Relaxed structures: In3Ga3AsSb5

One point defect at a time was put into In3Ga3AsSb5: In-on-Ga antisite (next to 4 Sb); As-on-Ga antisite (next to 1 As and 3 Sb). The perfect cell has 36 atoms. Its lattice was held, and the atoms relaxed.

A neutral In-on-Ga antisite (next to 4 Sb) in In3Ga3AsSb5 (Cm), 36-atom cell, relaxed in r2SCAN:
36
Lattice="-7.3851 -6.6584 0.0051 -7.3851 6.6584 0.0051 5.3673 0 -11.3383" pbc="T T T"
Ga -1.981 -2.227 -11.166
Ga -9.353 0 -11.184
Ga -1.981 2.227 -11.166
Sb -4.623 -2.218 -10.818
Sb 2.785 0 -10.81
Sb -4.623 2.218 -10.818
In 1.831 -2.221 -9.435
In -5.558 0 -9.437
In 1.831 2.221 -9.435
As -0.786 -2.22 -8.951
As -8.16 0 -8.953
As -0.786 2.22 -8.951
Ga -1.304 -4.429 -7.715
Ga -1.334 0 -7.69
Ga -1.304 4.429 -7.715
Sb -3.898 -4.452 -7.184
Sb -3.932 0 -7.175
Sb -3.898 4.452 -7.184
In -4.641 -2.239 -5.705
In 2.684 0 -5.715
In -4.641 2.239 -5.705
Sb -7.424 -2.319 -5.303
Sb -7.424 2.319 -5.303
Sb -0.093 0 -5.249
Ga -0.645 -2.198 -3.786
In -8.012 0 -3.773
Ga -0.645 2.198 -3.786
Sb -3.241 -2.222 -3.322
Sb -10.756 0 -3.293
Sb -3.241 2.222 -3.322
In -4.057 -4.418 -1.842
In -3.993 0 -1.847
In -4.057 4.418 -1.842
Sb -6.819 -4.429 -1.32
Sb -6.819 4.429 -1.32
Sb -6.737 0 -1.215

A neutral In-on-Ga antisite (next to 4 Sb) in In3Ga3AsSb5 (Cm), 36-atom cell, relaxed in PBEsol:
36
Lattice="-7.3457 -6.6292 0.003 -7.3457 6.6292 0.003 5.3355 0 -11.2868" pbc="T T T"
Ga -1.969 -2.217 -11.118
Ga -9.302 0 -11.136
Ga -1.969 2.217 -11.118
Sb -4.599 -2.208 -10.771
Sb 2.768 0 -10.76
Sb -4.599 2.208 -10.771
In 1.814 -2.212 -9.393
In -5.535 0 -9.397
In 1.814 2.212 -9.393
As -0.787 -2.21 -8.907
As -8.122 0 -8.911
As -0.787 2.21 -8.907
Ga -1.294 -4.412 -7.685
Ga -1.323 0 -7.661
Ga -1.294 4.412 -7.685
Sb -3.88 -4.433 -7.156
Sb -3.88 4.433 -7.156
Sb -3.913 0 -7.148
In -4.619 -2.228 -5.682
In 2.663 0 -5.69
In -4.619 2.228 -5.682
Sb -7.388 -2.308 -5.283
Sb -7.388 2.308 -5.283
Sb -0.1 0 -5.227
Ga -7.982 -4.44 -3.766
In -7.967 0 -3.76
Ga -7.982 4.44 -3.766
Sb -3.224 -2.214 -3.308
Sb -10.699 0 -3.282
Sb -3.224 2.214 -3.308
In -4.039 -4.399 -1.832
In -3.972 0 -1.84
In -4.039 4.399 -1.832
Sb -6.787 -4.41 -1.316
Sb -6.787 4.41 -1.316
Sb -6.703 0 -1.214

A neutral As-on-Ga antisite (next to 1 As and 3 Sb) in In3Ga3AsSb5 (Cm), 36-atom cell, relaxed in r2SCAN:
36
Lattice="-7.3851 -6.6584 0.0051 -7.3851 6.6584 0.0051 5.3673 0 -11.3383" pbc="T T T"
Ga -1.989 -2.198 -11.187
As -9.336 0 -11.181
Ga -1.989 2.198 -11.187
Sb 2.721 0 -10.863
Sb -4.633 -2.196 -10.814
Sb -4.633 2.196 -10.814
In 1.842 -2.236 -9.438
In -5.553 0 -9.369
In 1.842 2.236 -9.438
As -0.778 -2.223 -8.955
As -0.778 2.223 -8.955
As -8.126 0 -8.763
Ga -1.291 0 -7.704
Ga -1.299 -4.43 -7.642
Ga -1.299 4.43 -7.642
Sb -3.911 -4.443 -7.175
Sb -3.911 4.443 -7.175
Sb -3.881 0 -7.148
In -4.669 -2.226 -5.697
In -12.052 0 -5.688
In -4.669 2.226 -5.697
Sb -0.065 0 -5.255
Sb -7.448 -2.213 -5.224
Sb -7.448 2.213 -5.224
Ga -8.039 -4.426 -3.829
Ga -8.036 0 -3.765
Ga -8.039 4.426 -3.829
Sb -3.239 -2.242 -3.331
Sb -10.635 0 -3.315
Sb -3.239 2.242 -3.331
In -4.039 0 -1.926
In -11.431 -2.212 -1.849
In -11.431 2.212 -1.849
Sb -6.833 -4.351 -1.411
Sb -6.833 4.351 -1.411
Sb -6.796 0 -1.325

A neutral As-on-Ga antisite (next to 1 As and 3 Sb) in In3Ga3AsSb5 (Cm), 36-atom cell, relaxed in PBEsol:
36
Lattice="-7.3457 -6.6292 0.003 -7.3457 6.6292 0.003 5.3355 0 -11.2868" pbc="T T T"
Ga -1.975 -2.184 -11.136
As -9.277 0 -11.133
Ga -1.975 2.184 -11.136
Sb -4.608 -2.183 -10.766
Sb 2.717 0 -10.809
Sb -4.608 2.183 -10.766
In 1.831 -2.227 -9.396
In 1.831 2.227 -9.396
In -5.537 0 -9.331
As -0.775 -2.208 -8.912
As -0.775 2.208 -8.912
As -8.105 0 -8.738
Ga -1.282 0 -7.677
Ga -1.292 -4.401 -7.618
Ga -1.292 4.401 -7.618
Sb -3.894 -4.423 -7.143
Sb -3.866 0 -7.122
Sb -3.894 4.423 -7.143
In -4.65 -2.214 -5.673
In -11.992 0 -5.663
In -4.65 2.214 -5.673
Sb -7.414 -2.199 -5.207
Sb -0.072 0 -5.236
Sb -7.414 2.199 -5.207
Ga -7.994 -4.407 -3.818
Ga -7.994 4.407 -3.818
Ga -7.989 0 -3.748
Sb -3.225 -2.236 -3.316
Sb -10.58 0 -3.3
Sb -3.225 2.236 -3.316
In -4.007 0 -1.915
In -11.377 -2.201 -1.839
In -11.377 2.201 -1.839
Sb -6.803 -4.332 -1.401
Sb -6.803 4.332 -1.401
Sb -6.752 0 -1.322
